Relaxed structures from a DFT study of P on N's site in AlN (P63mc)

They can include metastable forms and reference structures, such as a clean host or a free molecule. Learned potentials proposed many of the starting structures, and made any amorphous part.

A periodic cell (Al32N31P, charge +1, net moment 1 μB), relaxed in DD-RSH-CAM:
64
Lattice="7.7677 2.6908 -4.9791 -1.5535 8.0724 -4.9791 7.7677 2.6908 4.9791" pbc="T T T"
N 7.824 9.808 -8.048
N 4.653 9.88 -8.045
Al 6.228 8.991 -7.451
N 7.76 6.331 -5.659
N 3.12 8.961 -5.564
N 6.22 8.979 -5.563
N 9.337 8.957 -5.558
N 10.897 11.657 -5.557
N 4.666 6.278 -5.545
Al 7.779 4.485 -5.424
Al 0.019 7.184 -4.979
Al 3.114 7.173 -4.961
Al 6.217 7.18 -4.983
Al 9.302 7.162 -4.983
Al 4.664 9.838 -4.953
Al 10.878 9.867 -4.973
Al 12.434 12.585 -4.981
Al 7.781 9.826 -4.95
P 7.813 4.454 -3.171
N 1.556 4.476 -3.084
N 4.58 4.488 -3.068
N 10.957 4.469 -3.069
N 3.112 7.175 -3.064
N 6.174 7.245 -3.069
N 9.308 7.179 -3.067
N 12.384 7.199 -3.067
N 7.78 9.836 -3.074
N 4.672 9.872 -3.082
N 10.879 9.867 -3.076
N 13.941 9.897 -3.069
Al 3.054 3.575 -2.469
Al 1.594 6.233 -2.475
Al 4.655 6.283 -2.478
Al 10.866 6.259 -2.471
Al 3.17 8.96 -2.474
Al 6.201 9.025 -2.468
Al 9.345 8.993 -2.473
Al 12.42 8.977 -2.462
Al 10.869 11.632 -2.473
Al 9.597 3.431 -2.351
Al 5.931 3.493 -2.327
Al 7.712 6.579 -2.332
N 1.611 0.866 -0.693
N 13.938 6.265 -0.677
N 3.092 3.576 -0.571
N 4.66 6.281 -0.584
N 10.873 6.273 -0.584
N 6.219 8.991 -0.571
N 9.336 8.966 -0.586
N 6.169 3.58 -0.498
N 9.372 3.561 -0.498
N 7.754 6.321 -0.504
Al 3.111 1.776 0.001
Al 4.612 4.508 0.044
Al 7.774 4.482 -0.009
Al 10.919 4.497 0.03
Al 6.171 7.208 0.042
Al 9.351 7.189 0.025
Al 12.429 7.174 -0.002
N 7.766 4.489 1.929
N 10.909 4.493 1.905
Al 6.161 3.585 2.42
Al 9.369 3.563 2.414
Al 7.746 6.331 2.419

A periodic cell (Al32N31P, charge +2), relaxed in DD-RSH-CAM:
64
Lattice="7.7677 2.6908 -4.9791 -1.5535 8.0724 -4.9791 7.7677 2.6908 4.9791" pbc="T T T"
N 7.81 9.783 -8.061
N 4.601 9.784 -7.908
Al 6.22 8.964 -7.439
N 7.784 6.374 -5.692
N 6.239 8.957 -5.561
N 9.356 8.982 -5.567
N 4.683 6.264 -5.522
N 3.097 8.944 -5.54
N 10.946 11.722 -5.531
Al 0.028 7.174 -4.984
Al 6.231 7.171 -4.971
Al 9.31 7.187 -4.971
Al 4.67 9.726 -4.96
Al 7.788 9.836 -4.99
Al 10.883 9.907 -4.957
N 6.5 3.754 -4.889
Al 3.106 7.158 -4.949
Al 4.692 4.527 -4.814
Al 12.485 12.572 -4.811
P 7.506 4.332 -3.392
N 1.556 4.489 -3.131
N 10.909 4.474 -3.055
N 3.111 7.194 -3.056
N 9.321 7.176 -3.069
N 12.38 7.206 -3.077
N 6.161 7.258 -3.069
N 7.777 9.828 -3.108
N 10.867 9.839 -3.067
N 4.666 9.861 -3.07
N 13.936 9.885 -3.104
N 4.544 4.484 -2.927
Al -0.02 3.737 -2.586
Al 9.471 3.446 -2.49
Al 3.016 3.562 -2.466
Al 1.6 6.25 -2.484
Al 4.646 6.306 -2.452
Al 10.873 6.268 -2.461
Al 7.712 6.465 -2.491
Al 6.206 9.021 -2.454
Al 9.338 8.958 -2.488
Al 3.144 8.976 -2.448
Al 12.42 8.974 -2.449
Al 10.836 11.582 -2.447
Al 5.899 3.416 -2.201
Al 0.108 1.855 -0.828
N 1.647 0.862 -0.707
N 3.07 3.567 -0.571
N 9.346 3.593 -0.592
N 4.656 6.318 -0.574
N 7.776 6.286 -0.598
N 10.959 6.298 -0.567
N 6.218 9.01 -0.557
N 9.337 8.963 -0.6
N 6.177 3.576 -0.301
Al 3.111 1.782 0.022
Al 7.836 4.521 -0.048
Al 10.932 4.512 -0.003
Al 4.523 4.57 0.01
Al 6.194 7.207 -0.002
Al 9.371 7.191 -0.026
Al 6.167 3.59 1.809
N 10.904 4.482 1.878
N 7.783 4.498 2.046
Al 9.442 3.507 2.398

A periodic cell (Al32N31P, charge +4, net moment 2 μB), relaxed in DD-RSH-CAM:
64
Lattice="7.7677 2.6908 -4.9791 -1.5535 8.0724 -4.9791 7.7677 2.6908 4.9791" pbc="T T T"
N 7.786 9.84 -8.058
N 4.636 9.844 -7.933
Al 6.229 8.972 -7.424
N 7.786 6.336 -5.669
N 6.243 8.947 -5.552
N 3.107 8.965 -5.552
N 9.348 8.977 -5.569
N 4.681 6.272 -5.521
N 10.926 11.715 -5.536
N 6.477 3.739 -4.991
Al 0.027 7.179 -4.988
Al 3.105 7.169 -4.954
Al 6.236 7.161 -4.974
Al 9.316 7.18 -4.982
Al 7.788 9.819 -4.971
Al 10.875 9.901 -4.963
Al 4.645 4.541 -4.855
Al 4.685 9.703 -4.931
Al 12.469 12.524 -4.86
P 7.32 4.211 -3.605
N 1.56 4.509 -3.122
N 10.901 4.487 -3.06
N 3.115 7.2 -3.059
N 6.196 7.206 -3.067
N 9.329 7.154 -3.075
N 12.388 7.209 -3.054
N 7.789 9.817 -3.094
N 10.883 9.846 -3.073
N 4.678 9.851 -3.059
N 13.941 9.905 -3.094
N 4.6 4.486 -2.951
Al -0.018 3.767 -2.588
Al 3.012 3.575 -2.468
Al 1.602 6.267 -2.481
Al 6.217 9.009 -2.452
Al 9.358 8.962 -2.486
Al 10.848 11.579 -2.453
Al 9.577 3.433 -2.4
Al 4.646 6.315 -2.444
Al 10.884 6.272 -2.448
Al 7.752 6.548 -2.409
Al 3.153 8.976 -2.449
Al 12.429 8.983 -2.442
Al 5.758 3.343 -2.089
Al 0.098 1.848 -0.979
N 1.619 0.88 -0.678
N 3.097 3.581 -0.582
N 9.341 3.594 -0.569
N 4.654 6.321 -0.573
N 7.776 6.28 -0.578
N 10.941 6.297 -0.559
N 6.224 9.002 -0.561
N 9.335 8.97 -0.599
N 6.19 3.581 -0.295
Al 3.114 1.796 0.013
Al 7.845 4.526 -0.006
Al 10.936 4.52 0.016
Al 6.183 7.208 0.013
Al 9.373 7.205 -0.012
Al 4.516 4.598 0.05
Al 6.16 3.578 1.802
N 10.921 4.493 1.893
N 7.788 4.497 2.042
Al 9.473 3.491 2.398

A periodic cell (Al32N31P, charge +3, net moment 3 μB), relaxed in DD-RSH-CAM:
64
Lattice="7.7677 2.6908 -4.9791 -1.5535 8.0724 -4.9791 7.7677 2.6908 4.9791" pbc="T T T"
N 4.632 9.87 -8.026
N 7.775 9.853 -8.021
Al 3.084 8.935 -7.428
Al 6.196 8.996 -7.419
Al 7.749 4.499 -5.789
N 7.747 6.335 -5.606
N 4.644 6.292 -5.526
N 3.093 8.983 -5.541
N 6.199 8.978 -5.534
N 9.307 8.978 -5.543
N 10.863 11.674 -5.543
Al 4.638 4.511 -4.954
Al -0.011 7.176 -4.951
Al 6.183 7.188 -4.954
Al 9.308 7.19 -4.956
Al 10.853 9.883 -4.952
Al 12.412 12.568 -4.957
Al 3.091 7.189 -4.943
Al 4.649 9.838 -4.937
Al 7.751 9.827 -4.928
P 7.765 4.491 -3.426
N 1.544 4.5 -3.065
N 12.365 7.205 -3.051
N 4.646 9.873 -3.065
N 10.865 9.876 -3.059
N 13.928 9.913 -3.051
N 4.609 4.496 -3.042
N 10.893 4.491 -3.042
N 3.095 7.187 -3.046
N 6.183 7.221 -3.043
N 9.307 7.205 -3.047
N 7.761 9.844 -3.048
Al -0.037 3.715 -2.56
Al 1.581 6.257 -2.453
Al 3.143 8.962 -2.453
Al 3.043 3.595 -2.447
Al 4.638 6.296 -2.445
Al 10.846 6.288 -2.439
Al 6.179 9.027 -2.447
Al 9.343 9.012 -2.449
Al 12.401 8.989 -2.443
Al 5.89 3.434 -2.299
Al 9.625 3.416 -2.29
Al 7.742 6.643 -2.299
N 1.575 0.889 -0.621
N 3.084 3.595 -0.556
N 4.636 6.297 -0.561
N 10.863 6.294 -0.555
N 13.926 6.274 -0.627
N 6.2 8.992 -0.556
N 9.306 8.98 -0.562
N 6.185 3.602 -0.493
N 9.316 3.595 -0.485
N 7.744 6.302 -0.492
Al 3.104 1.809 0.028
Al 9.343 7.206 0.042
Al 4.598 4.532 0.054
Al 7.749 4.499 0.06
Al 10.904 4.525 0.051
Al 6.146 7.212 0.054
N 10.894 4.507 1.931
N 7.748 4.5 2.07
Al 9.399 3.547 2.417
Al 6.089 3.563 2.418

A periodic cell (Al32N31P, charge +3, atomic moments summing to 0.6 μB), relaxed in r2SCAN:
64
Lattice="7.7677 2.6908 -4.9791 -1.5535 8.0724 -4.9791 7.7677 2.6908 4.9791" pbc="T T T"
N 7.789 9.848 -8.053
N 4.623 9.819 -7.904
Al 3.081 8.908 -7.414
Al 6.226 8.979 -7.418
N 7.797 6.369 -5.661
N 9.362 8.996 -5.557
N 4.695 6.274 -5.508
N 3.112 8.96 -5.532
N 6.254 8.962 -5.544
N 10.95 11.734 -5.522
Al 0.041 7.188 -4.981
Al 6.245 7.175 -4.963
Al 9.325 7.2 -4.963
Al 7.797 9.842 -4.976
N 6.509 3.763 -4.902
Al 3.119 7.173 -4.938
Al 4.686 9.728 -4.941
Al 10.891 9.919 -4.948
Al 4.677 4.54 -4.809
Al 12.486 12.561 -4.816
P 7.449 4.275 -3.463
N 1.555 4.518 -3.107
N 6.203 7.206 -3.055
N 9.348 7.172 -3.058
N 7.795 9.826 -3.096
N 4.692 9.854 -3.052
N 10.885 9.854 -3.057
N 13.949 9.905 -3.085
N 10.932 4.504 -3.049
N 3.121 7.211 -3.046
N 12.404 7.22 -3.05
N 4.551 4.499 -2.923
Al -0.013 3.754 -2.566
Al 1.604 6.281 -2.469
Al 9.359 8.969 -2.471
Al 9.536 3.489 -2.444
Al 3.018 3.579 -2.449
Al 4.646 6.31 -2.434
Al 10.904 6.287 -2.437
Al 7.769 6.499 -2.424
Al 3.161 8.987 -2.435
Al 6.231 9.011 -2.443
Al 12.435 8.989 -2.429
Al 5.867 3.428 -2.154
Al 0.129 1.857 -0.865
N 1.662 0.87 -0.692
N 3.087 3.584 -0.558
N 9.351 3.611 -0.578
N 4.668 6.33 -0.559
N 7.791 6.287 -0.571
N 6.231 9.015 -0.55
N 9.348 8.973 -0.584
N 10.961 6.309 -0.549
N 6.191 3.588 -0.276
Al 3.128 1.799 0.028
Al 7.847 4.529 0.002
Al 10.944 4.529 0.019
Al 4.532 4.588 0.04
Al 6.202 7.217 0.019
Al 9.385 7.206 0.001
Al 6.183 3.589 1.826
N 10.916 4.499 1.895
N 7.803 4.508 2.065
Al 9.466 3.505 2.41
